Relaxed structures: Sr3Mn2FeO9

One point defect at a time was put into Sr3Mn2FeO9: Mn vacancy (site 1 of 2); Sr vacancy (site 2 of 3); Mn-on-Sr antisite (site 3 of 3). The perfect cell has 45 atoms. Its lattice was held, and the atoms relaxed.

A neutral Mn vacancy (site 1 of 2) in Sr3Mn2FeO9 (P3m1), 45-atom cell, spin-polarized, relaxed in r2SCAN:
{"group": "R3", "cell": {"a": 9.33, "c": 19.775}, "sites": [["Fe", "9b", 0.0008, 0.6647, 0.8323], ["Mn", "3a", 0, 0, 0.3846], ["Mn", "3a", 0, 0, 0.7217], ["Mn", "9b", 0.0043, 0.3349, 0.612], ["O", "9b", 0.0005, 0.8166, 0.1153], ["O", "9b", 0.0005, 0.182, 0.9971], ["O", "9b", 0.002, 0.4934, 0.2226], ["O", "9b", 0.0046, 0.1654, 0.3334], ["O", "9b", 0.008, 0.8366, 0.4463], ["O", "9b", 0.1571, 0.821, 0.2206], ["O", "9b", 0.1655, 0.832, 0.8882], ["O", "9b", 0.1659, 0.1621, 0.7792], ["O", "9b", 0.1689, 0.0065, 0.6664], ["Sr", "3a", 0, 0, 0.2181], ["Sr", "3a", 0, 0, 0.555], ["Sr", "3a", 0, 0, 0.893], ["Sr", "9b", 0.0055, 0.3373, 0.7769], ["Sr", "9b", 0.0089, 0.6668, 0.6674]]}

A neutral Mn vacancy (site 1 of 2) in Sr3Mn2FeO9 (P3m1), 45-atom cell, spin-polarized, relaxed in PBEsol:
{"group": "R3", "cell": {"a": 9.264, "c": 19.63}, "sites": [["Fe", "9b", 0, 0.6637, 0.1658], ["Mn", "3a", 0, 0, 0.0549], ["Mn", "3a", 0, 0, 0.7181], ["Mn", "9b", 0.0049, 0.3359, 0.9456], ["O", "9b", 0.0006, 0.4935, 0.5566], ["O", "9b", 0.0013, 0.1811, 0.3304], ["O", "9b", 0.0023, 0.818, 0.4477], ["O", "9b", 0.0034, 0.1658, 0.6665], ["O", "9b", 0.0125, 0.8405, 0.7798], ["O", "9b", 0.1597, 0.8225, 0.5543], ["O", "9b", 0.1653, 0.1617, 0.1126], ["O", "9b", 0.1674, 0.8322, 0.2216], ["O", "9b", 0.1695, 0.0059, 0.9996], ["Sr", "3a", 0, 0, 0.225], ["Sr", "3a", 0, 0, 0.5507], ["Sr", "3a", 0, 0, 0.888], ["Sr", "9b", 0.0002, 0.6736, 0.3342], ["Sr", "9b", 0.0062, 0.3371, 0.1106]]}

A neutral Sr vacancy (site 2 of 3) in Sr3Mn2FeO9 (P3m1), 45-atom cell, spin-polarized, relaxed in r2SCAN:
{"group": "R3", "cell": {"a": 9.33, "c": 19.775}, "sites": [["Fe", "9b", 0.0029, 0.6758, 0.1689], ["Mn", "3a", 0, 0, 0.0598], ["Mn", "3a", 0, 0, 0.3837], ["Mn", "3a", 0, 0, 0.7232], ["Mn", "9b", 0.003, 0.3339, 0.9457], ["O", "9b", 0.0011, 0.8304, 0.4472], ["O", "9b", 0.0027, 0.1697, 0.9987], ["O", "9b", 0.0064, 0.5074, 0.5542], ["O", "9b", 0.1611, 0.3355, 0.5554], ["O", "9b", 0.1621, 0.6685, 0.7732], ["O", "9b", 0.1636, 0.4967, 0.0042], ["O", "9b", 0.1648, 0.8267, 0.2214], ["O", "9b", 0.1653, 0.4974, 0.3316], ["O", "9b", 0.1666, 0.1658, 0.7766], ["Sr", "3a", 0, 0, 0.5545], ["Sr", "3a", 0, 0, 0.8885], ["Sr", "9b", 0.0003, 0.3326, 0.7795], ["Sr", "9b", 0.001, 0.6653, 0.9995]]}

A neutral Sr vacancy (site 2 of 3) in Sr3Mn2FeO9 (P3m1), 45-atom cell, spin-polarized, relaxed in PBEsol:
{"group": "R3", "cell": {"a": 9.264, "c": 19.63}, "sites": [["Fe", "9b", 0.0024, 0.6745, 0.5027], ["Mn", "3a", 0, 0, 0.0557], ["Mn", "3a", 0, 0, 0.3937], ["Mn", "3a", 0, 0, 0.7166], ["Mn", "9b", 0.0049, 0.3361, 0.2784], ["O", "9b", 0.0003, 0.1702, 0.6701], ["O", "9b", 0.0023, 0.1693, 0.3317], ["O", "9b", 0.0048, 0.5045, 0.888], ["O", "9b", 0.1629, 0.6699, 0.1063], ["O", "9b", 0.1629, 0.3339, 0.8888], ["O", "9b", 0.1647, 0.6672, 0.4468], ["O", "9b", 0.1656, 0.4977, 0.6655], ["O", "9b", 0.1658, 0.8301, 0.555], ["O", "9b", 0.1668, 0.6677, 0.7773], ["Sr", "3a", 0, 0, 0.2221], ["Sr", "3a", 0, 0, 0.8875], ["Sr", "9b", 0.0009, 0.6673, 0.6665], ["Sr", "9b", 0.001, 0.334, 0.7793]]}

A neutral Mn-on-Sr antisite (site 3 of 3) in Sr3Mn2FeO9 (P3m1), 45-atom cell, spin-polarized, relaxed in r2SCAN:
{"group": "R3", "cell": {"a": 9.33, "c": 19.775}, "sites": [["Fe", "9b", 0.0101, 0.3419, 0.8339], ["Mn", "3a", 0, 0, 0.0702], ["Mn", "3a", 0, 0, 0.2782], ["Mn", "3a", 0, 0, 0.6073], ["Mn", "3a", 0, 0, 0.9378], ["Mn", "9b", 0.0059, 0.6714, 0.7242], ["O", "9b", 0.0025, 0.8321, 0.6638], ["O", "9b", 0.0187, 0.517, 0.1105], ["O", "9b", 0.0286, 0.5149, 0.4465], ["O", "9b", 0.0711, 0.536, 0.7742], ["O", "9b", 0.1654, 0.1316, 0.0081], ["O", "9b", 0.1659, 0.0003, 0.2303], ["O", "9b", 0.1677, 0.0034, 0.8934], ["O", "9b", 0.1705, 0.0147, 0.5522], ["O", "9b", 0.1714, 0.6881, 0.0038], ["Sr", "3a", 0, 0, 0.4431], ["Sr", "3a", 0, 0, 0.7755], ["Sr", "9b", 0.0061, 0.667, 0.8878], ["Sr", "9b", 0.0142, 0.3355, 0.334]]}

A neutral Mn-on-Sr antisite (site 3 of 3) in Sr3Mn2FeO9 (P3m1), 45-atom cell, spin-polarized, relaxed in PBEsol:
{"group": "R3", "cell": {"a": 9.264, "c": 19.63}, "sites": [["Fe", "9b", 0.0096, 0.3415, 0.5012], ["Mn", "3a", 0, 0, 0.274], ["Mn", "3a", 0, 0, 0.6042], ["Mn", "3a", 0, 0, 0.7368], ["Mn", "3a", 0, 0, 0.9447], ["Mn", "9b", 0.0054, 0.6709, 0.3906], ["O", "9b", 0.0014, 0.8322, 0.3304], ["O", "9b", 0.019, 0.5157, 0.7775], ["O", "9b", 0.0289, 0.5148, 0.1136], ["O", "9b", 0.0718, 0.5355, 0.441], ["O", "9b", 0.1659, 0.1327, 0.6741], ["O", "9b", 0.1662, 0.0008, 0.8967], ["O", "9b", 0.169, 0.4972, 0.2267], ["O", "9b", 0.1713, 0.0155, 0.2187], ["O", "9b", 0.1721, 0.6874, 0.6702], ["Sr", "3a", 0, 0, 0.1096], ["Sr", "3a", 0, 0, 0.4416], ["Sr", "9b", 0.0062, 0.6667, 0.5542], ["Sr", "9b", 0.0133, 0.3353, 0.0014]]}
